Relaxed structures: SiGe

Films of SiGe with (110) faces were cut to different thicknesses. Hydrogen caps every broken bond. The in-plane lattice was held at the bulk's, and all atoms relaxed.

The (110) surface of SiGe (F-43m), 5.9 Å film, hydrogen-capped, relaxed in PBEsol (GPAW):
10
Lattice="5.5566 0 0 0 3.9291 0 0 0 19.4766" pbc="T T F"
H 1.878 1.965 6.532
H 5.027 0 6.571
Si 4.151 0 7.8
Ge 2.789 1.965 7.803
Ge 5.554 0 9.738
Si 1.382 1.965 9.738
Si 4.151 0 11.677
Ge 2.789 1.965 11.673
H 5.027 0 12.906
H 1.878 1.965 12.945

The (110) surface of SiGe (F-43m), 9.8 Å film, hydrogen-capped, relaxed in PBEsol (GPAW):
14
Lattice="5.5566 0 0 0 3.9291 0 0 0 23.4058" pbc="T T F"
H 1.879 1.965 6.533
H 5.027 0 6.571
Si 4.152 0 7.801
Ge 2.791 1.965 7.806
Ge 5.554 0 9.744
Si 1.385 1.965 9.744
Si 4.165 0 11.703
Ge 2.776 1.965 11.703
Ge 5.554 0 13.662
Si 1.385 1.965 13.662
Si 4.152 0 15.604
Ge 2.791 1.965 15.6
H 5.027 0 16.835
H 1.879 1.965 16.873

The (110) surface of SiGe (F-43m), 13.8 Å film, hydrogen-capped, relaxed in PBEsol (GPAW):
18
Lattice="5.5566 0 0 0 3.9291 0 0 0 27.3349" pbc="T T F"
H 1.88 1.965 6.533
H 5.027 0 6.571
Si 4.152 0 7.801
Ge 2.791 1.965 7.806
Ge 5.555 0 9.745
Si 1.386 1.965 9.745
Si 4.165 0 11.705
Ge 2.776 1.965 11.705
Ge 5.555 0 13.667
Si 1.387 1.965 13.667
Si 4.165 0 15.63
Ge 2.776 1.965 15.63
Ge 5.555 0 17.59
Si 1.386 1.965 17.59
Si 4.152 0 19.534
Ge 2.791 1.965 19.529
H 5.027 0 20.764
H 1.88 1.965 20.802

The (110) surface of SiGe (F-43m), 17.7 Å film, hydrogen-capped, relaxed in PBEsol (GPAW):
22
Lattice="5.5566 0 0 0 3.9291 0 0 0 31.2641" pbc="T T F"
H 1.88 1.965 6.533
H 5.027 0 6.57
Si 4.152 0 7.801
Ge 2.792 1.965 7.805
Ge 5.555 0 9.744
Si 1.386 1.965 9.745
Si 4.166 0 11.704
Ge 2.777 1.965 11.705
Ge 5.555 0 13.668
Si 1.388 1.965 13.668
Si 4.166 0 15.632
Ge 2.777 1.965 15.632
Ge 5.555 0 17.596
Si 1.388 1.965 17.596
Si 4.166 0 19.56
Ge 2.777 1.965 19.559
Ge 5.555 0 21.52
Si 1.386 1.965 21.519
Si 4.152 0 23.463
Ge 2.792 1.965 23.459
H 5.027 0 24.694
H 1.88 1.965 24.731
